Relaxed structures: TaNbC2

In TaNbC2, one Ta atom in 9 was replaced by Sc or Sn. All runs used one cell of 36 atoms, in which the atoms and the lattice relaxed.

TaNbC2 (P3m1), relaxed in PBE (VASP):
{"group": "P3m1", "cell": {"a": 3.055, "c": 5.756}, "sites": [["C", "1b", "1/3", "2/3", 0.2491], ["C", "1b", "1/3", "2/3", 0.7511], ["Nb", "1c", "2/3", "1/3", 0.4999], ["Ta", "1c", "2/3", "1/3", 0.9999]]}

Sc substituting for Ta in TaNbC2 (P3m1), 1 in 9, relaxed in PBE (VASP):
{"group": "R3m", "cell": {"a": 9.203, "c": 17.245}, "sites": [["C", "9b", 0.099, 0.5495, 0.693], ["C", "9b", 0.1008, 0.5504, 0.8633], ["C", "9b", 0.1105, 0.221, 0.6961], ["C", "9b", 0.1107, 0.5553, 0.1936], ["C", "9b", 0.1111, 0.5555, 0.5265], ["C", "9b", 0.1111, 0.5555, 0.0276], ["Nb", "3a", 0, 0, 0.2775], ["Nb", "3a", 0, 0, 0.6109], ["Nb", "3a", 0, 0, 0.9433], ["Nb", "18c", 0.0027, 0.3353, 0.6113], ["Sc", "3a", 0, 0, 0.1101], ["Ta", "3a", 0, 0, 0.4438], ["Ta", "3a", 0, 0, 0.7779], ["Ta", "18c", 0.0047, 0.3374, 0.1114]]}

Sn substituting for Ta in TaNbC2 (P3m1), 1 in 9, relaxed in PBE (VASP):
{"group": "R3m", "cell": {"a": 9.211, "c": 17.298}, "sites": [["C", "9b", 0.087, 0.5435, 0.3598], ["C", "9b", 0.0881, 0.544, 0.531], ["C", "9b", 0.11, 0.2199, 0.3621], ["C", "9b", 0.1108, 0.2215, 0.5273], ["C", "9b", 0.1108, 0.2215, 0.0273], ["C", "9b", 0.1111, 0.5555, 0.8593], ["Nb", "3a", 0, 0, 0.2772], ["Nb", "3a", 0, 0, 0.6099], ["Nb", "3a", 0, 0, 0.9453], ["Nb", "18c", 0.0047, 0.3367, 0.2779], ["Sn", "3a", 0, 0, 0.7781], ["Ta", "3a", 0, 0, 0.1105], ["Ta", "3a", 0, 0, 0.4436], ["Ta", "18c", 0.0007, 0.3297, 0.1113]]}
